Computed properties of MgCd4O5 (I-4)

MgCd4O5 was derived from MgZn4O5 (I-4; itself made from ZnO by substitution) by replacing Zn by Cd.

The geometry is from PBEsol (VASP, 520 eV cutoff) under symmetry constraints. Single-point runs followed with the hybrid HSE06@PBE (GPAW) and rSCAN (VASP). Values from the machine-learned potential MACE-MPA-0 follow a separate relaxation.

Computing times, on virtual CPUs of a shared server
Method | k-points | One run
PBEsol (VASP) | 8×8×8 | not given
rSCAN (VASP) | 8×8×8 | not given
HSE06@PBE (GPAW) | 4×4×4 | 7.4 min on 6 CPUs
MACE-MPA-0 | n/a | under 1 s on 1 CPU
One run is the wall time to compute the 10-atom cell from scratch, at fixed geometry with those k-points, plus any analysis of its bands, orbitals and charges, which differs between methods.

The crystal is tetragonal, I-4 (No. 82), with a = 7.836 Å, c = 4.981 Å. Its sites are O 8g (0.410, 0.314, 0.228), 2c (0, 1/2, 1/4); Mg 2b (0, 0, 1/2); Cd 8g (0.295, 0.103, 0.002). Mg has 4 O at 1.98 Å; Cd has 4 O at 2.19 to 2.21 Å.

Property | Method and value
Band gap (eV) | PBEsol gives 0.22, HSE06@PBE gives 1.56, rSCAN gives 0.67
Formation energy (eV/atom) | PBEsol gives −1.347
Volume per atom (Å³) | PBEsol gives 15.29, MACE-MPA-0 gives 15.91
Bulk modulus (GPa) | MACE-MPA-0 gives 96

The PBEsol gap is so narrow that the bands may be crossed or inverted.

At 0 K, MACE-MPA-0 finds no imaginary vibration in a supercell of 80 atoms.